Relaxed structures: AuAl

Films of AuAl with (010) faces were cut to different thicknesses. Each has the bulk's composition, and bare surfaces. The in-plane lattice was held at the bulk's, and all atoms relaxed.

AuAl (P21/m), relaxed in PBE (VASP):
{"group": "P2_1/m", "cell": {"a": 6.342, "b": 3.481, "c": 6.389, "beta": 90.23}, "sites": [["Al", "2e", 0.1785, 0.75, 0.5688], ["Al", "2e", 0.3217, 0.25, 0.0662], ["Au", "2e", 0.01, 0.75, 0.1893], ["Au", "2e", 0.4925, 0.25, 0.6889]]}

The (010) surface of AuAl (P21/m), 3.5 Å film, relaxed in PBE (VASP):
8
Lattice="6.3904 -0.004 0 -0.0174 6.3436 0 0 0 14.7425" pbc="T T F"
Al 5.998 1.976 6.624
Al 2.794 5.15 6.623
Au 1.913 2.853 6.874
Au 5.099 6.023 6.874
Au 1.274 0.317 7.868
Au 4.46 3.487 7.868
Al 3.579 1.189 8.119
Al 0.375 4.363 8.119

The (010) surface of AuAl (P21/m), 5.2 Å film, relaxed in PBE (VASP):
12
Lattice="6.3904 -0.004 0 -0.0174 6.3436 0 0 0 16.485" pbc="T T F"
Al 0.299 1.997 6.626
Au 4.424 3.123 6.591
Al 2.853 5.166 6.637
Au 5.136 6.269 6.586
Au 1.262 0.063 8.242
Al 3.649 1.225 8.242
Au 1.928 3.206 8.242
Al 5.954 4.394 8.242
Al 2.853 5.166 9.848
Al 0.299 1.997 9.859
Au 4.424 3.123 9.894
Au 5.136 6.269 9.899

The (010) surface of AuAl (P21/m), 7.0 Å film, relaxed in PBE (VASP):
16
Lattice="6.3904 -0.004 0 -0.0174 6.3436 0 0 0 18.2275" pbc="T T F"
Au 4.409 3.059 6.624
Au 5.15 6.195 6.61
Al 0.279 1.954 6.669
Al 2.864 5.124 6.686
Au 1.236 0.027 8.17
Al 3.64 1.156 8.239
Au 1.951 3.162 8.167
Al 5.968 4.328 8.243
Al 0.405 2.012 9.984
Al 2.733 5.183 9.989
Au 4.422 3.178 10.061
Au 5.137 6.313 10.057
Al 3.509 1.216 11.541
Au 1.223 0.145 11.617
Au 1.964 3.281 11.603
Al 6.094 4.386 11.559

The (010) surface of AuAl (P21/m), 8.7 Å film, relaxed in PBE (VASP):
20
Lattice="6.3904 -0.004 0 -0.0174 6.3436 0 0 0 19.97" pbc="T T F"
Al 0.291 1.987 6.648
Au 4.416 3.084 6.599
Au 5.145 6.233 6.593
Al 2.864 5.157 6.657
Au 1.235 0.066 8.166
Al 3.629 1.184 8.224
Au 1.953 3.218 8.163
Al 5.963 4.354 8.229
Al 0.445 2.057 9.985
Au 4.39 3.175 9.985
Al 2.715 5.224 9.985
Au 5.167 6.335 9.985
Al 3.629 1.184 11.746
Al 5.963 4.354 11.741
Au 1.235 0.066 11.804
Au 1.953 3.218 11.807
Al 0.291 1.987 13.322
Al 2.864 5.157 13.313
Au 4.416 3.084 13.371
Au 5.145 6.233 13.377
